Relaxed structures from a DFT study of K on Bi's site in SrBi2Ta2O9 (Cmc21)

They can include metastable forms and reference structures, such as a clean host or a free molecule. Learned potentials proposed many of the starting structures, and made any amorphous part.

A periodic cell (Bi35KO162Sr18Ta36, charge +2, atomic moments summing to 1.7 μB), relaxed in r2SCAN:
252
Lattice="12.5713 8.3291 0 12.5713 -8.3291 0 0 0 -16.6749" pbc="T T T"
Bi 7.649 4.55 -16.561
Bi 17.635 -1.24 -16.352
Bi 20.089 1.587 -16.31
Bi 17.577 4.389 -16.285
O 10.443 -2.691 -15.508
O 14.67 -2.699 -15.509
O 2.141 0.059 -15.501
O 22.964 0.062 -15.514
O 10.471 2.838 -15.51
O 14.74 2.847 -15.518
O 10.812 -5.51 -15.398
O 14.38 -5.52 -15.405
O 10.878 0.043 -15.394
O 14.309 0.045 -15.398
O 6.164 2.514 -15.392
O 10.874 5.584 -15.393
O 14.241 5.59 -15.408
O 6.305 -2.488 -15.278
O 6.46 1.306 -15.347
O 18.893 -2.733 -15.21
O 18.884 0.096 -15.14
O 18.836 2.914 -15.112
O 16.529 4.635 -14.152
O 12.536 -7.174 -14.124
O 12.583 -1.621 -14.054
O 16.553 -1.031 -14.099
O 12.608 3.888 -14.063
O 8.622 4.532 -14.056
Ta 10.48 -6.945 -14.001
Sr 12.58 -4.169 -14.026
Ta 10.474 -1.381 -14.007
Ta 14.701 -1.383 -14.012
O 8.635 -0.938 -14.003
Ta 2.145 1.4 -13.993
Sr 12.594 1.369 -14.008
O 21.186 1.793 -14.048
Ta 10.451 4.158 -14.009
Ta 14.657 4.158 -14.011
Sr 12.576 6.953 -13.981
O 3.95 1.754 -13.852
Bi 7.595 -4.415 -13.492
Bi 20.106 -1.661 -13.542
Bi 17.63 1.161 -13.534
Bi 4.993 -1.633 -13.417
Bi 17.492 -4.423 -13.327
Bi 7.872 1.103 -13.186
O 10.477 -2.875 -12.742
O 14.71 -2.869 -12.747
O 2.04 -0.093 -12.734
O 23.05 -0.099 -12.733
O 10.42 2.664 -12.739
O 14.75 2.69 -12.734
O 10.888 -5.613 -12.612
O 14.212 -5.607 -12.622
O 10.887 -0.051 -12.604
O 14.306 -0.049 -12.612
O 10.9 5.478 -12.617
O 14.285 5.487 -12.625
O 6.276 -2.943 -12.336
O 18.806 -2.887 -12.298
O 6.355 -0.128 -12.323
O 18.887 -0.137 -12.329
O 18.87 2.63 -12.322
O 6.372 2.665 -12.337
O 16.52 -4.554 -11.394
O 3.959 -1.754 -11.402
O 21.194 -1.804 -11.351
O 8.62 -4.554 -11.343
O 12.599 -3.917 -11.293
O 16.576 1.005 -11.291
O 12.589 1.647 -11.32
O 12.589 7.146 -11.276
Sr 12.568 -6.983 -11.215
Ta 10.465 -4.192 -11.236
Ta 14.607 -4.188 -11.231
Sr 12.595 -1.41 -11.223
O 8.676 0.971 -11.22
Ta 10.616 1.381 -11.191
Ta 14.746 1.358 -11.228
Sr 12.601 4.174 -11.199
Ta 10.464 6.899 -11.236
Ta 14.653 6.924 -11.23
Bi 17.627 -1.273 -10.761
Bi 20.118 1.478 -10.755
Bi 7.578 -1.348 -10.659
Bi 5.073 1.455 -10.723
Bi 17.612 4.238 -10.722
Bi 7.56 4.298 -10.729
O 10.467 -2.707 -9.972
O 14.707 -2.709 -9.967
O 2.141 0.061 -9.962
O 23.032 0.059 -9.97
O 14.697 2.838 -9.96
O 10.494 2.859 -9.955
O 10.885 -5.508 -9.846
O 14.306 -5.512 -9.844
O 10.929 0.049 -9.818
O 14.275 0.047 -9.845
O 10.872 5.596 -9.834
O 14.316 5.592 -9.837
O 18.892 0.035 -9.551
O 6.319 2.817 -9.567
O 18.858 2.805 -9.561
O 6.301 -2.761 -9.536
O 18.846 -2.73 -9.549
O 6.286 0.015 -9.544
O 8.643 -1.047 -8.576
O 3.976 1.723 -8.575
O 12.597 -7.198 -8.546
Ta 10.483 -6.946 -8.461
O 12.579 -1.66 -8.526
Ta 14.685 -1.388 -8.451
O 16.531 -1.025 -8.534
O 21.204 1.739 -8.54
O 12.589 3.922 -8.525
O 8.63 4.515 -8.548
O 16.546 4.495 -8.534
Sr 12.582 -4.183 -8.415
Ta 10.508 -1.401 -8.438
Ta 2.118 1.38 -8.447
Sr 12.605 1.394 -8.387
Ta 10.485 4.173 -8.439
Ta 14.687 4.159 -8.446
Sr 12.583 6.935 -8.43
Bi 7.565 -4.388 -7.963
Bi 17.61 -4.379 -7.982
Bi 20.121 -1.595 -7.966
Bi 7.568 1.178 -7.957
Bi 17.593 1.163 -7.989
Bi 5.035 -1.603 -7.931
O 10.466 -2.879 -7.182
O 14.69 -2.872 -7.188
O 2.134 -0.094 -7.18
O 23.065 -0.092 -7.187
O 10.477 2.683 -7.184
O 14.68 2.678 -7.179
O 10.89 -5.628 -7.066
O 14.292 -5.627 -7.066
O 10.874 -0.072 -7.055
O 14.274 -0.071 -7.061
O 10.885 5.487 -7.055
O 14.291 5.485 -7.061
O 6.321 -2.908 -6.762
O 18.851 -2.912 -6.781
O 6.29 -0.126 -6.762
O 18.872 -0.123 -6.773
O 18.843 2.644 -6.788
O 6.32 2.655 -6.794
O 8.634 -4.593 -5.786
O 16.53 -4.569 -5.795
O 3.964 -1.789 -5.769
O 21.203 -1.753 -5.785
O 8.619 1.003 -5.797
O 16.533 0.978 -5.786
Sr 12.578 -6.963 -5.662
Ta 10.483 -4.199 -5.671
Ta 14.688 -4.184 -5.678
O 12.582 -3.945 -5.749
Ta 10.47 1.372 -5.666
Ta 14.69 1.361 -5.667
O 12.572 1.611 -5.722
Ta 10.479 6.919 -5.676
Ta 14.677 6.912 -5.673
O 12.592 7.171 -5.746
Sr 12.576 -1.41 -5.643
Sr 12.581 4.14 -5.643
Bi 20.104 1.51 -5.258
Bi 7.555 -1.218 -5.162
Bi 17.582 -1.247 -5.203
Bi 5.048 1.537 -5.195
Bi 7.547 4.293 -5.221
Bi 17.595 4.298 -5.223
O 10.458 -2.724 -4.401
O 14.712 -2.714 -4.405
O 2.118 0.06 -4.392
O 23.046 0.066 -4.4
O 14.722 2.846 -4.404
O 10.442 2.851 -4.401
O 10.88 -5.515 -4.276
O 14.273 -5.511 -4.286
O 10.826 0.045 -4.277
O 14.291 0.047 -4.283
O 10.88 5.601 -4.284
O 14.281 5.598 -4.284
O 6.307 2.859 -4.06
O 6.297 -2.725 -4.024
O 18.887 -2.674 -4.035
O 6.252 0.045 -3.97
O 18.874 0.051 -4.004
O 18.84 2.819 -4.041
O 12.58 -1.623 -3.021
O 16.532 -1.043 -2.988
O 21.189 1.739 -3.004
O 3.955 1.75 -2.976
O 12.591 3.905 -2.992
O 16.524 4.565 -2.989
O 12.568 -7.179 -2.946
Ta 10.478 -6.943 -2.895
Ta 14.667 -6.928 -2.913
Sr 12.579 -4.155 -2.863
Ta 10.488 -1.388 -2.895
Ta 14.673 -1.382 -2.898
O 8.62 -1.119 -2.902
Sr 12.574 1.385 -2.879
Ta 10.475 4.178 -2.892
Ta 14.671 4.168 -2.895
O 8.636 4.566 -2.944
Sr 12.58 6.947 -2.891
Bi 20.121 -1.471 -2.566
Bi 7.582 -4.455 -2.517
Bi 5.044 -1.586 -2.523
Bi 17.627 -4.335 -2.428
Bi 17.589 1.204 -2.402
Bi 7.54 1.243 -2.293
O 10.539 -2.848 -1.608
O 14.585 -2.837 -1.617
O 2.109 -0.058 -1.597
O 23.012 -0.093 -1.623
O 10.492 2.703 -1.614
O 14.695 2.702 -1.616
O 10.838 -5.615 -1.496
O 14.303 -5.611 -1.492
O 10.911 -0.063 -1.506
O 14.278 -0.054 -1.511
O 10.92 5.492 -1.502
O 14.238 5.502 -1.509
O 6.349 -2.9 -1.299
O 18.879 -2.775 -1.295
O 18.857 2.673 -1.251
O 6.395 2.801 -1.29
O 6.343 -0.228 -1.18
O 18.911 -0.074 -1.232
O 8.597 -4.412 -0.251
O 16.54 -4.372 -0.325
O 3.928 -1.784 -0.253
O 8.656 0.982 -0.281
O 16.541 0.996 -0.258
O 21.222 -1.851 -0.244
K 4.26 1.244 -0.198
O 12.599 1.618 -0.167
O 12.546 7.207 -0.162
Sr 12.591 -6.921 -0.079
Ta 10.481 -4.182 -0.11
Ta 14.714 -4.163 -0.124
O 12.558 -3.972 -0.131
Bi 7.656 -1.602 -0.071
Sr 12.592 -1.421 -0.091
Ta 10.491 1.357 -0.118
Ta 14.69 1.363 -0.122
Sr 12.569 4.122 -0.096
Ta 10.528 6.931 -0.115
Ta 14.668 6.901 -0.116

A periodic cell (Bi35KO162Sr18Ta36, charge -1, atomic moments summing to 0.9 μB), relaxed in r2SCAN:
252
Lattice="12.5713 8.3291 0 12.5713 -8.3291 0 0 0 -16.6749" pbc="T T T"
K 4.615 1.341 -16.513
Bi 7.507 4.184 -16.351
Bi 17.656 -1.304 -16.349
Bi 7.515 -1.207 -16.341
Bi 20.124 1.514 -16.31
Bi 17.607 4.287 -16.33
O 10.385 -2.679 -15.514
O 14.661 -2.687 -15.508
O 2.175 0.085 -15.489
O 23.029 0.079 -15.524
O 14.684 2.845 -15.522
O 10.436 2.865 -15.514
O 10.852 -5.491 -15.39
O 14.381 -5.5 -15.385
O 10.89 0.059 -15.404
O 14.271 0.052 -15.398
O 10.891 5.614 -15.403
O 14.295 5.612 -15.391
O 6.313 -2.762 -15.129
O 18.84 -2.77 -15.148
O 18.884 0.038 -15.132
O 18.838 2.809 -15.125
O 6.254 -0.093 -14.99
O 6.514 2.811 -14.918
O 12.561 -7.166 -14.107
O 12.551 -1.642 -14.092
O 16.525 -1.031 -14.081
O 21.195 1.755 -14.116
O 12.599 3.932 -14.108
O 16.535 4.495 -14.131
Ta 10.487 -6.936 -14.009
Sr 12.586 -4.17 -13.998
Ta 10.503 -1.366 -14.005
Ta 14.686 -1.377 -14.008
O 8.662 -0.854 -14.007
Ta 2.151 1.406 -13.974
Sr 12.587 1.412 -13.996
Ta 10.49 4.196 -14.013
Ta 14.681 4.171 -14.01
O 8.664 4.595 -14
Sr 12.598 6.964 -13.984
O 3.955 1.753 -13.822
Bi 17.657 -4.457 -13.57
Bi 5.064 -1.59 -13.618
Bi 7.421 1.125 -13.568
Bi 17.626 1.158 -13.562
Bi 7.548 -4.389 -13.546
Bi 20.135 -1.653 -13.54
O 14.66 -2.852 -12.732
O 10.435 -2.844 -12.74
O 2.059 -0.089 -12.716
O 23.044 -0.077 -12.732
O 10.535 2.722 -12.741
O 14.672 2.688 -12.737
O 10.872 -5.605 -12.619
O 14.21 -5.597 -12.603
O 14.248 -0.053 -12.621
O 10.94 -0.045 -12.617
O 10.938 5.513 -12.622
O 14.295 5.493 -12.61
O 6.325 -2.867 -12.348
O 18.845 -2.923 -12.336
O 6.195 -0.113 -12.286
O 18.884 -0.122 -12.328
O 6.317 2.627 -12.259
O 18.84 2.658 -12.348
O 8.628 1.04 -11.506
O 21.212 -1.812 -11.378
O 8.617 -4.563 -11.347
O 16.507 -4.563 -11.324
O 12.544 -3.908 -11.281
O 16.521 0.983 -11.334
Ta 10.488 1.383 -11.26
O 12.565 1.634 -11.259
O 12.564 7.18 -11.258
Sr 12.564 -6.962 -11.206
Ta 10.47 -4.18 -11.235
Ta 14.675 -4.187 -11.237
O 3.948 -1.791 -11.245
Sr 12.572 -1.403 -11.195
Ta 14.687 1.367 -11.233
Sr 12.577 4.151 -11.208
Ta 10.486 6.918 -11.235
Ta 14.688 6.921 -11.218
Bi 7.518 -1.247 -10.766
Bi 17.621 -1.238 -10.777
Bi 20.098 1.554 -10.764
Bi 7.54 4.302 -10.754
Bi 17.597 4.355 -10.769
Bi 5.013 1.53 -10.743
O 10.422 -2.701 -9.957
O 14.677 -2.703 -9.956
O 23.003 0.069 -9.956
O 10.414 2.848 -9.963
O 14.706 2.854 -9.967
O 2.129 0.078 -9.946
O 10.859 -5.504 -9.839
O 14.258 -5.498 -9.835
O 10.806 0.059 -9.849
O 14.272 0.053 -9.839
O 10.862 5.595 -9.836
O 14.243 5.598 -9.831
O 6.308 -2.689 -9.57
O 18.857 -2.695 -9.564
O 6.285 0.091 -9.552
O 18.868 0.078 -9.559
O 18.837 2.863 -9.56
O 6.295 2.851 -9.54
O 16.517 4.553 -8.573
O 12.566 -7.193 -8.533
Ta 10.464 -6.934 -8.455
Ta 14.665 -6.925 -8.452
O 12.553 -1.617 -8.545
Ta 10.448 -1.38 -8.454
Ta 14.674 -1.378 -8.46
O 8.599 -1.026 -8.534
O 16.518 -1.015 -8.544
O 3.941 1.786 -8.519
O 21.187 1.767 -8.537
O 12.565 3.899 -8.53
Ta 10.467 4.169 -8.454
Ta 14.672 4.174 -8.46
O 8.618 4.548 -8.524
Sr 12.563 -4.149 -8.438
Sr 12.558 1.383 -8.438
Sr 12.567 6.948 -8.435
Bi 7.542 -4.36 -7.976
Bi 17.601 -4.352 -7.977
Bi 5.035 -1.571 -7.96
Bi 20.12 -1.584 -7.973
Bi 7.533 1.208 -7.968
Bi 17.604 1.191 -7.979
O 10.459 -2.859 -7.182
O 14.66 -2.851 -7.181
O 2.111 -0.071 -7.17
O 23.036 -0.082 -7.181
O 10.449 2.691 -7.183
O 14.687 2.696 -7.186
O 10.881 -5.613 -7.063
O 14.252 -5.604 -7.058
O 10.858 -0.056 -7.063
O 14.259 -0.056 -7.065
O 10.882 5.493 -7.061
O 14.271 5.495 -7.062
O 6.296 -2.889 -6.789
O 18.846 -2.875 -6.771
O 6.259 -0.081 -6.769
O 18.871 -0.108 -6.775
O 6.305 2.685 -6.778
O 18.846 2.665 -6.776
O 8.627 -4.565 -5.781
O 16.516 -4.537 -5.8
O 3.95 -1.776 -5.786
O 21.204 -1.765 -5.781
O 8.617 1.005 -5.76
O 16.516 0.995 -5.782
O 12.566 1.629 -5.753
Ta 10.475 -4.184 -5.676
Ta 14.671 -4.177 -5.677
O 12.569 -3.925 -5.74
Sr 12.563 -1.4 -5.66
Ta 10.469 1.376 -5.673
Ta 14.672 1.373 -5.683
Sr 12.575 4.149 -5.654
Ta 10.479 6.926 -5.674
Ta 14.672 6.927 -5.675
O 12.583 7.184 -5.748
Sr 12.576 -6.953 -5.65
Bi 7.561 -1.202 -5.166
Bi 17.619 -1.232 -5.189
Bi 5.048 1.548 -5.194
Bi 20.117 1.551 -5.195
Bi 7.546 4.323 -5.197
Bi 17.617 4.324 -5.189
O 10.461 -2.707 -4.408
O 14.69 -2.697 -4.402
O 2.125 0.07 -4.386
O 23.051 0.078 -4.403
O 10.457 2.862 -4.405
O 14.676 2.851 -4.407
O 10.882 -5.503 -4.281
O 14.283 -5.496 -4.279
O 10.87 0.058 -4.286
O 14.268 0.055 -4.286
O 10.89 5.61 -4.282
O 14.274 5.603 -4.284
O 6.312 -2.694 -4
O 18.866 -2.69 -3.998
O 6.264 0.084 -3.992
O 18.872 0.086 -4.001
O 6.324 2.847 -4.023
O 18.856 2.859 -4.002
O 12.595 -7.171 -2.958
O 12.56 -1.62 -3
O 8.63 -1.042 -3.043
O 16.518 -1.024 -2.971
O 3.97 1.775 -2.98
O 21.206 1.751 -2.991
O 12.572 3.92 -2.966
O 16.53 4.511 -3.01
O 8.638 4.573 -2.994
Ta 10.488 -6.926 -2.89
Sr 12.577 -4.152 -2.864
Ta 10.478 -1.379 -2.898
Ta 14.664 -1.371 -2.902
Ta 2.123 1.408 -2.893
Sr 12.567 1.4 -2.876
Ta 10.483 4.183 -2.894
Ta 14.681 4.176 -2.896
Sr 12.589 6.96 -2.866
Bi 7.56 -4.363 -2.402
Bi 17.634 -4.317 -2.399
Bi 5.065 -1.569 -2.425
Bi 20.156 -1.563 -2.41
Bi 17.604 1.198 -2.408
Bi 7.534 1.256 -2.367
O 10.478 -2.852 -1.62
O 14.591 -2.827 -1.617
O 23.072 -0.08 -1.63
O 2.156 -0.05 -1.597
O 10.439 2.701 -1.625
O 14.672 2.704 -1.621
O 10.881 -5.604 -1.502
O 14.301 -5.592 -1.487
O 10.861 -0.052 -1.506
O 14.25 -0.043 -1.512
O 10.901 5.502 -1.503
O 14.292 5.511 -1.507
O 6.335 -0.167 -1.263
O 6.414 2.811 -1.254
O 6.311 -2.896 -1.215
O 18.859 -2.821 -1.203
O 18.883 -0.097 -1.22
O 18.851 2.664 -1.221
O 16.545 -4.339 -0.284
O 21.214 -1.736 -0.259
O 8.625 -4.568 -0.239
O 3.968 -1.776 -0.202
O 8.617 1.006 -0.198
O 16.52 1.017 -0.244
O 12.556 1.642 -0.19
O 12.607 7.2 -0.176
Sr 12.596 -6.934 -0.075
Ta 10.471 -4.174 -0.105
Ta 14.709 -4.159 -0.115
O 12.554 -3.94 -0.133
Ta 2.122 -1.395 -0.102
Sr 12.576 -1.409 -0.099
Ta 10.478 1.38 -0.111
Ta 14.682 1.367 -0.12
Sr 12.592 4.16 -0.094
Ta 10.478 6.93 -0.119

A periodic cell (Bi35KO162Sr18Ta36, charge +1, atomic moments summing to 0.8 μB), relaxed in r2SCAN:
252
Lattice="12.5713 8.3291 0 12.5713 -8.3291 0 0 0 -16.6749" pbc="T T T"
K 4.415 1.136 -16.594
Bi 7.517 -1.22 -16.335
Bi 17.603 -1.232 -16.295
Bi 20.139 1.517 -16.297
Bi 17.601 4.269 -16.332
Bi 7.816 4.701 -16.349
O 10.413 -2.696 -15.513
O 14.686 -2.698 -15.525
O 2.136 0.049 -15.476
O 23.055 0.093 -15.523
O 10.433 2.845 -15.536
O 14.661 2.836 -15.518
O 10.848 -5.495 -15.388
O 14.379 -5.519 -15.407
O 10.87 0.042 -15.392
O 14.273 0.042 -15.409
O 10.874 5.604 -15.42
O 14.25 5.59 -15.403
O 18.909 -2.677 -15.159
O 6.299 -2.776 -15.119
O 18.865 0.085 -15.108
O 18.846 2.827 -15.125
O 6.289 -0.069 -15.002
O 8.636 4.584 -14.158
O 12.562 -7.163 -14.092
O 12.582 -1.646 -14.095
O 16.536 -1.026 -14.134
O 21.194 1.745 -14.121
O 12.549 3.918 -14.09
O 16.523 4.484 -14.136
Ta 10.483 -6.928 -13.996
Sr 12.582 -4.175 -14.016
Ta 10.508 -1.389 -14.001
Ta 14.682 -1.383 -14.015
Ta 2.139 1.402 -13.972
Sr 12.588 1.391 -13.997
Ta 10.502 4.163 -14.01
Ta 14.689 4.168 -14.015
Sr 12.588 6.961 -13.963
O 8.658 -0.987 -13.939
O 3.947 1.791 -13.87
Bi 7.523 -4.34 -13.568
Bi 5.108 -1.523 -13.638
Bi 20.095 -1.553 -13.468
Bi 7.62 1.048 -13.516
Bi 17.6 1.223 -13.536
Bi 17.469 -4.381 -13.352
O 14.695 -2.864 -12.757
O 10.445 2.688 -12.751
O 10.509 -2.874 -12.732
O 2.074 -0.088 -12.707
O 23.028 -0.088 -12.74
O 14.662 2.692 -12.742
O 10.875 -5.605 -12.602
O 14.214 -5.6 -12.61
O 10.935 -0.054 -12.619
O 14.279 -0.058 -12.624
O 10.86 5.49 -12.622
O 14.29 5.491 -12.62
O 6.321 -2.851 -12.353
O 6.323 2.675 -12.401
O 18.837 2.693 -12.351
O 18.79 -2.85 -12.295
O 6.277 -0.107 -12.281
O 18.857 -0.073 -12.313
O 16.513 -4.513 -11.415
O 8.642 0.951 -11.414
O 8.607 -4.529 -11.305
O 12.606 -3.902 -11.274
O 21.183 -1.777 -11.332
O 16.524 1.021 -11.325
O 12.562 1.633 -11.292
O 12.547 7.155 -11.29
Sr 12.571 -6.984 -11.201
Ta 10.44 -4.187 -11.228
Ta 14.597 -4.173 -11.22
O 3.955 -1.775 -11.223
Sr 12.572 -1.39 -11.199
Ta 10.494 1.365 -11.238
Ta 14.68 1.373 -11.231
Sr 12.572 4.157 -11.203
Ta 10.476 6.92 -11.226
Ta 14.696 6.912 -11.222
Bi 5.081 1.483 -10.774
Bi 20.096 1.555 -10.758
Bi 17.596 4.366 -10.783
Bi 7.559 -1.273 -10.748
Bi 17.593 -1.224 -10.734
Bi 7.544 4.331 -10.745
O 10.454 -2.702 -9.961
O 14.721 -2.694 -9.962
O 23.019 0.075 -9.96
O 10.43 2.845 -9.97
O 14.681 2.849 -9.959
O 2.088 0.059 -9.942
O 10.889 -5.497 -9.844
O 14.31 -5.503 -9.836
O 10.858 0.048 -9.837
O 14.272 0.05 -9.842
O 10.856 5.594 -9.837
O 14.242 5.59 -9.838
O 6.307 -2.709 -9.553
O 6.295 0.066 -9.561
O 6.308 2.847 -9.585
O 18.827 2.856 -9.562
O 18.835 -2.698 -9.542
O 18.878 0.083 -9.548
O 3.967 1.729 -8.552
O 21.197 1.784 -8.562
O 8.608 4.537 -8.558
O 16.517 4.547 -8.564
O 12.572 -7.181 -8.522
Ta 10.474 -6.934 -8.456
O 12.578 -1.642 -8.531
Ta 10.472 -1.386 -8.45
O 8.622 -1.025 -8.527
O 16.525 -1 -8.531
O 12.557 3.907 -8.519
Ta 10.463 4.165 -8.454
Ta 14.671 4.177 -8.459
Sr 12.568 -4.17 -8.415
Ta 14.675 -1.377 -8.449
Ta 2.122 1.383 -8.447
Sr 12.57 1.394 -8.431
Sr 12.566 6.946 -8.432
Bi 7.544 -4.361 -8.003
Bi 17.611 -4.377 -7.97
Bi 5.018 -1.579 -7.987
Bi 20.117 -1.589 -7.974
Bi 7.552 1.197 -7.963
Bi 17.602 1.218 -7.997
O 10.464 -2.866 -7.18
O 14.683 -2.857 -7.179
O 2.12 -0.077 -7.16
O 23.027 -0.081 -7.182
O 10.445 2.685 -7.187
O 14.692 2.697 -7.18
O 10.874 -5.616 -7.06
O 14.278 -5.611 -7.066
O 10.884 -0.064 -7.064
O 14.267 -0.056 -7.061
O 10.859 5.492 -7.063
O 14.267 5.494 -7.064
O 6.302 -2.878 -6.78
O 18.832 -2.875 -6.773
O 6.283 -0.13 -6.799
O 18.871 -0.094 -6.784
O 6.311 2.665 -6.771
O 18.844 2.68 -6.787
O 8.62 -4.575 -5.778
O 16.523 -4.551 -5.768
O 3.951 -1.798 -5.784
O 21.192 -1.772 -5.754
O 8.624 0.979 -5.784
O 16.524 0.998 -5.774
Sr 12.575 -6.961 -5.661
Ta 10.467 -4.189 -5.678
Ta 14.67 -4.186 -5.678
O 12.571 -3.93 -5.742
Sr 12.575 -1.408 -5.666
Ta 10.473 1.365 -5.678
Ta 14.673 1.376 -5.684
O 12.576 1.628 -5.748
Sr 12.566 4.151 -5.66
Ta 10.47 6.921 -5.675
Ta 14.678 6.915 -5.673
O 12.579 7.176 -5.745
Bi 7.525 -1.27 -5.295
Bi 17.597 -1.196 -5.263
Bi 20.123 1.573 -5.209
Bi 7.547 4.317 -5.185
Bi 17.602 4.305 -5.208
Bi 5.026 1.592 -5.13
O 10.429 -2.712 -4.409
O 14.689 -2.712 -4.4
O 2.127 0.049 -4.372
O 23.041 0.071 -4.404
O 10.459 2.847 -4.407
O 14.678 2.841 -4.394
O 10.879 -5.506 -4.284
O 14.267 -5.512 -4.288
O 14.279 0.043 -4.289
O 10.875 0.053 -4.291
O 10.89 5.601 -4.287
O 14.271 5.591 -4.284
O 6.309 -2.708 -4.022
O 18.853 -2.645 -4.032
O 6.302 0.057 -4.039
O 18.869 0.073 -4.004
O 18.842 2.846 -4.001
O 6.273 2.922 -3.965
O 12.582 -7.191 -2.964
O 12.547 -1.639 -3.017
O 16.532 -1.073 -2.961
O 8.651 -0.991 -2.997
O 21.196 1.747 -3.007
O 3.945 1.812 -2.997
O 12.574 3.925 -2.953
O 16.526 4.515 -3.01
O 8.633 4.573 -3.034
Ta 10.483 -6.925 -2.901
Ta 14.674 -6.929 -2.896
Sr 12.577 -4.168 -2.87
Ta 10.53 -1.401 -2.903
Ta 14.681 -1.372 -2.907
Sr 12.574 1.402 -2.889
Ta 10.468 4.175 -2.901
Ta 14.672 4.169 -2.901
Sr 12.582 6.947 -2.898
Bi 17.546 -4.138 -2.488
Bi 5.06 -1.629 -2.466
Bi 20.104 -1.475 -2.545
Bi 7.687 0.968 -2.491
Bi 7.561 -4.386 -2.4
Bi 17.597 1.203 -2.404
O 10.467 -2.863 -1.623
O 14.568 -2.831 -1.631
O 23.037 -0.08 -1.636
O 2.15 -0.047 -1.573
O 10.444 2.688 -1.63
O 14.68 2.706 -1.612
O 10.874 -5.614 -1.503
O 14.268 -5.603 -1.503
O 10.913 -0.065 -1.522
O 14.256 -0.047 -1.523
O 10.857 5.495 -1.499
O 14.283 5.514 -1.507
O 18.935 -2.866 -1.301
O 6.364 -0.233 -1.305
O 6.224 2.626 -1.317
O 6.283 -2.94 -1.226
O 18.875 -0.111 -1.237
O 18.849 2.641 -1.216
O 16.52 -4.367 -0.396
O 8.66 0.881 -0.273
O 8.622 -4.579 -0.237
O 3.965 -1.774 -0.179
O 21.208 -1.675 -0.178
O 16.52 0.995 -0.226
O 12.565 1.617 -0.188
O 12.574 7.202 -0.197
Sr 12.599 -6.916 -0.071
Ta 10.471 -4.182 -0.108
Ta 14.701 -4.168 -0.132
O 12.553 -3.95 -0.144
Sr 12.585 -1.42 -0.096
Ta 10.484 1.358 -0.123
Ta 14.669 1.364 -0.122
Sr 12.574 4.134 -0.107
Ta 14.701 6.904 -0.104
Ta 10.567 6.967 -0.119
O 6.425 2.772 -0.005
